Relaxed structures: Hf2InC

The amount of Ta in Hf2InC was varied, by putting it in place of one Hf atom in cells of 32 and 8 atoms. In each cell the atoms and the lattice relaxed.

Ta substituting for Hf in Hf2InC (P63/mmc), 6.25% Ta, relaxed in r2SCAN (VASP):
{"group": "P3m1", "cell": {"a": 6.604, "c": 14.724}, "sites": [["C", "1c", "2/3", "1/3", 0.5007], ["C", "1c", "2/3", "1/3", 0.9992], ["C", "3d", 0.1649, 0.3298, 0.5017], ["C", "3d", 0.1668, 0.3336, 0.9996], ["Hf", "1a", 0, 0, 0.9174], ["Hf", "1b", "1/3", "2/3", 0.0819], ["Hf", "1b", "1/3", "2/3", 0.42], ["Hf", "3d", 0.333, 0.1665, 0.4183], ["Hf", "3d", 0.3336, 0.1668, 0.082], ["Hf", "3d", 0.5, 0, 0.9166], ["Hf", "3d", 0.5002, 0.0004, 0.5839], ["In", "1a", 0, 0, 0.2501], ["In", "1b", "1/3", "2/3", 0.7507], ["In", "3d", 0.0006, 0.5003, 0.2504], ["In", "3d", 0.3269, 0.1635, 0.7481], ["Ta", "1a", 0, 0, 0.578]]}

Ta substituting for Hf in Hf2InC (P63/mmc), 6.25% Ta, relaxed in PBEsol (VASP):
{"group": "P3m1", "cell": {"a": 6.559, "c": 14.643}, "sites": [["C", "1c", "2/3", "1/3", 0.5007], ["C", "1c", "2/3", "1/3", 0.9992], ["C", "3d", 0.1649, 0.3297, 0.5018], ["C", "3d", 0.1668, 0.3336, 0.9995], ["Hf", "1a", 0, 0, 0.9171], ["Hf", "1b", "1/3", "2/3", 0.0821], ["Hf", "1b", "1/3", "2/3", 0.4198], ["Hf", "3d", 0.333, 0.1665, 0.4182], ["Hf", "3d", 0.3335, 0.1668, 0.0822], ["Hf", "3d", 0.5, 0.0001, 0.9164], ["Hf", "3d", 0.5002, 0.0005, 0.5841], ["In", "1a", 0, 0, 0.2501], ["In", "1b", "1/3", "2/3", 0.7507], ["In", "3d", 0.0005, 0.5003, 0.2504], ["In", "3d", 0.3268, 0.1634, 0.7481], ["Ta", "1a", 0, 0, 0.5782]]}

Ta substituting for Hf in Hf2InC (P63/mmc), 25% Ta, relaxed in r2SCAN (VASP):
8
Lattice="3.2627 0 0 -1.6314 2.8256 0 0 0 14.6996" pbc="T T T"
Hf 0 1.884 1.203
In 1.631 0.942 3.687
Hf 0 1.884 6.172
C 0 0 7.416
Ta 1.631 0.942 8.584
In 0 1.884 10.966
Hf 1.631 0.942 13.442
C 0 0 14.678

Ta substituting for Hf in Hf2InC (P63/mmc), 25% Ta, relaxed in PBEsol (VASP):
8
Lattice="3.2408 0 0 -1.6204 2.8066 0 0 0 14.6234" pbc="T T T"
Hf 0 1.871 1.198
In 1.62 0.936 3.668
Hf 0 1.871 6.14
C 0 0 7.381
Ta 1.62 0.936 8.541
In 0 1.871 10.91
Hf 1.62 0.936 13.368
C 0 0 14.599

Ta substituting for Hf in Hf2InC (P63/mmc), 25% Ta, relaxed in LDA (GPAW):
8
Lattice="3.2187 0 0 -1.6093 2.7874 0 0 0 14.46" pbc="T T T"
Hf 0 1.858 1.193
In 1.609 0.929 3.629
Hf 0 1.858 6.064
C 0 0 7.304
Ta 1.609 0.929 8.449
In 0 1.858 10.786
Hf 1.609 0.929 13.21
C 0 0 14.436
